Relaxed structures: Y2FeZnC

In Y2FeZnC, one Fe atom in 6 was replaced by Co, Ni or Cu. All runs used one cell of 30 atoms, in which the atoms and the lattice relaxed.

Y2FeZnC (P4/mmm), relaxed in HSE06:
{"group": "P4/mmm", "cell": {"a": 4.944, "c": 3.623}, "sites": [["C", "1b", 0, 0, 0.5], ["Fe", "1a", 0, 0, 0], ["Y", "2e", 0, 0.5, 0.5], ["Zn", "1c", 0.5, 0.5, 0]]}

Co substituting for Fe in Y2FeZnC (P4/mmm), 1 in 6, relaxed in r2SCAN:
{"group": "I4/mmm", "cell": {"a": 7.017, "c": 21.764}, "sites": [["C", "4e", 0, 0, 0.0834], ["C", "4e", 0, 0, 0.2496], ["C", "4e", 0, 0, 0.4166], ["Co", "2a", 0, 0, 0], ["Fe", "2b", 0, 0, 0.5], ["Fe", "4e", 0, 0, 0.1659], ["Fe", "4e", 0, 0, 0.3332], ["Y", "8f", 0.25, 0.25, 0.25], ["Y", "16m", 0.2492, 0.2492, 0.4164], ["Zn", "4c", 0, 0.5, 0], ["Zn", "8g", 0, 0.5, 0.1666]]}

Co substituting for Fe in Y2FeZnC (P4/mmm), 1 in 6, relaxed in PBEsol:
{"group": "I4/mmm", "cell": {"a": 6.935, "c": 21.68}, "sites": [["C", "4e", 0, 0, 0.0833], ["C", "4e", 0, 0, 0.2496], ["C", "4e", 0, 0, 0.4166], ["Co", "2a", 0, 0, 0], ["Fe", "2b", 0, 0, 0.5], ["Fe", "4e", 0, 0, 0.166], ["Fe", "4e", 0, 0, 0.3331], ["Y", "8f", 0.25, 0.25, 0.25], ["Y", "16m", 0.2492, 0.2492, 0.4164], ["Zn", "4c", 0, 0.5, 0], ["Zn", "8g", 0, 0.5, 0.1667]]}

Co substituting for Fe in Y2FeZnC (P4/mmm), 1 in 6, relaxed in HSE06:
{"group": "I4/mmm", "cell": {"a": 7.001, "c": 21.693}, "sites": [["C", "4e", 0, 0, 0.0838], ["C", "4e", 0, 0, 0.2495], ["C", "4e", 0, 0, 0.4168], ["Co", "2a", 0, 0, 0], ["Fe", "2b", 0, 0, 0.5], ["Fe", "4e", 0, 0, 0.1658], ["Fe", "4e", 0, 0, 0.3333], ["Y", "8f", 0.25, 0.25, 0.25], ["Y", "16m", 0.249, 0.249, 0.4164], ["Zn", "4c", 0, 0.5, 0], ["Zn", "8g", 0, 0.5, 0.1667]]}

Ni substituting for Fe in Y2FeZnC (P4/mmm), 1 in 6, relaxed in r2SCAN:
{"group": "I4/mmm", "cell": {"a": 7.025, "c": 21.764}, "sites": [["C", "4e", 0, 0, 0.0842], ["C", "4e", 0, 0, 0.2495], ["C", "4e", 0, 0, 0.4167], ["Fe", "2b", 0, 0, 0.5], ["Fe", "4e", 0, 0, 0.1658], ["Fe", "4e", 0, 0, 0.3331], ["Ni", "2a", 0, 0, 0], ["Y", "8f", 0.25, 0.25, 0.25], ["Y", "16m", 0.2482, 0.2482, 0.416], ["Zn", "4c", 0, 0.5, 0], ["Zn", "8g", 0, 0.5, 0.167]]}

Ni substituting for Fe in Y2FeZnC (P4/mmm), 1 in 6, relaxed in PBEsol:
{"group": "I4/mmm", "cell": {"a": 6.942, "c": 21.687}, "sites": [["C", "4e", 0, 0, 0.084], ["C", "4e", 0, 0, 0.2495], ["C", "4e", 0, 0, 0.4166], ["Fe", "2b", 0, 0, 0.5], ["Fe", "4e", 0, 0, 0.166], ["Fe", "4e", 0, 0, 0.3331], ["Ni", "2a", 0, 0, 0], ["Y", "8f", 0.25, 0.25, 0.25], ["Y", "16m", 0.2483, 0.2483, 0.4159], ["Zn", "4c", 0, 0.5, 0], ["Zn", "8g", 0, 0.5, 0.1669]]}

Ni substituting for Fe in Y2FeZnC (P4/mmm), 1 in 6, relaxed in HSE06:
{"group": "I4/mmm", "cell": {"a": 7.012, "c": 21.709}, "sites": [["C", "4e", 0, 0, 0.0851], ["C", "4e", 0, 0, 0.2496], ["C", "4e", 0, 0, 0.4169], ["Fe", "2b", 0, 0, 0.5], ["Fe", "4e", 0, 0, 0.1659], ["Fe", "4e", 0, 0, 0.3335], ["Ni", "2a", 0, 0, 0], ["Y", "8f", 0.25, 0.25, 0.25], ["Y", "16m", 0.2477, 0.2477, 0.4158], ["Zn", "4c", 0, 0.5, 0], ["Zn", "8g", 0, 0.5, 0.167]]}

Cu substituting for Fe in Y2FeZnC (P4/mmm), 1 in 6, relaxed in r2SCAN:
{"group": "I4/mmm", "cell": {"a": 7.035, "c": 21.831}, "sites": [["C", "4e", 0, 0, 0.086], ["C", "4e", 0, 0, 0.2503], ["C", "4e", 0, 0, 0.4169], ["Cu", "2a", 0, 0, 0], ["Fe", "2b", 0, 0, 0.5], ["Fe", "4e", 0, 0, 0.1671], ["Fe", "4e", 0, 0, 0.3335], ["Y", "8f", 0.25, 0.25, 0.25], ["Y", "16m", 0.2476, 0.2476, 0.4155], ["Zn", "4c", 0, 0.5, 0], ["Zn", "8g", 0, 0.5, 0.1673]]}

Cu substituting for Fe in Y2FeZnC (P4/mmm), 1 in 6, relaxed in PBEsol:
{"group": "I4/mmm", "cell": {"a": 6.949, "c": 21.756}, "sites": [["C", "4e", 0, 0, 0.0856], ["C", "4e", 0, 0, 0.2502], ["C", "4e", 0, 0, 0.4169], ["Cu", "2a", 0, 0, 0], ["Fe", "2b", 0, 0, 0.5], ["Fe", "4e", 0, 0, 0.1671], ["Fe", "4e", 0, 0, 0.3333], ["Y", "8f", 0.25, 0.25, 0.25], ["Y", "16m", 0.2476, 0.2476, 0.4153], ["Zn", "4c", 0, 0.5, 0], ["Zn", "8g", 0, 0.5, 0.1674]]}

Cu substituting for Fe in Y2FeZnC (P4/mmm), 1 in 6, relaxed in HSE06:
{"group": "I4/mmm", "cell": {"a": 7.027, "c": 21.796}, "sites": [["C", "4e", 0, 0, 0.0878], ["C", "4e", 0, 0, 0.2507], ["C", "4e", 0, 0, 0.4174], ["Cu", "2a", 0, 0, 0], ["Fe", "2b", 0, 0, 0.5], ["Fe", "4e", 0, 0, 0.1675], ["Fe", "4e", 0, 0, 0.3344], ["Y", "8f", 0.25, 0.25, 0.25], ["Y", "16m", 0.2472, 0.2472, 0.4156], ["Zn", "4c", 0, 0.5, 0], ["Zn", "8g", 0, 0.5, 0.1672]]}
